Computed properties of PdSnTe2 (R-3m)

This crystal was modelled from PdSnSe2 (R-3m) by replacing Se by Te.

How was it computed?
Structure relaxed by PBEsol in our DFT code. Relaxed separately: the hybrid HSE06 (our DFT code).

Computing times, on virtual CPUs of a shared AMD EPYC server
Method | k-points | One run
PBEsol (our DFT code) | 10×10×10 | 34 s on 1 CPU
r2SCAN (our DFT code) | 10×10×10 | 64 s on 1 CPU
HSE06 (our DFT code) | 8×8×8 | 31 s on 6 CPUs
PBEsol+DMFT (w2dynamics) | 10×10×10 | not given
One run is the wall time to compute the 4-atom cell from scratch, at fixed geometry with those k-points, plus any analysis of its bands, orbitals and charges, which differs between methods. DMFT's k-points and times are for primitive cells, which can have fewer atoms, and one run covers its bands and all the iterations of its loop.

The plasma energy is the unscreened one, from the bands' slopes on the Fermi surface, which was sampled on a fine grid of its own, and not on the k-mesh. It is not the plasmon's energy, which is shifted by transitions between bands. Among metals that have been measured, Drude fits to optical data mostly come within 10% of such values for simple and noble metals. They are up to about 40% lower for transition metals and their compounds, and lower still for strongly correlated ones. The mean over directions is a root mean square. The resistivity is only the part that phonons cause in a perfect, ordered crystal, by the Boltzmann equation with harmonic phonons and no thermal expansion. In tests, half of 74 compounds measured 1.1 to 2 times r2SCAN's value, or 1.2 to 2.1 times PBEsol's, in part from their defects. A quarter measured more, carbides often several times as much, and a few about a third less than was computed. The mean over directions is the inverse of the mean conductivity, and is near a polycrystal's value. HSE06 tends to make a metal's bands too wide and its moments too large, so a GGA is often nearer to measurement.

Where are the atoms?
The crystal is trigonal, R-3m (No. 166, hexagonal axes), with a = 4.130 Å, c = 20.110 Å. Its sites are Te 6c (0, 0, 0.2629); Pd 3a (0, 0, 0); Sn 3b (0, 0, 1/2).

What does the calculation predict?
Method | Formation energy (eV/atom) | Volume per atom (Å³) | Resistivity from phonons at 300 K (mean over directions), in μΩ cm | Drude plasma energy (mean over directions), in eV
PBEsol | −0.279 | 24.76 | 15.0 | 6.95
HSE06 | −0.312 | 25.12 | n/a | n/a

It has no band gap in PBEsol, and the states at the Fermi level are mainly Te p and Pd d. It has none in HSE06 either. BLYP in the program VASP disagrees on the volume per atom, giving 28.53 Å³. r2SCAN in our DFT code disagrees on the resistivity from phonons at 300 K (mean over directions), giving 20.6 μΩ cm. Dynamical mean-field theory (PBEsol+DMFT in w2dynamics; U = 5.1 eV and J = 0.7 eV on Pd d; a static U of 2 eV on Te p) describes the paramagnet at 600 K. Such results depend on U and J, and some true Mott insulators stay metals. The paramagnet is a Fermi liquid. It has a mass enhancement of 1.0 and no large unscreened d moment.

What is known of its stability?
At 0 K, PBEsol finds no imaginary vibration in a supercell of 256 atoms.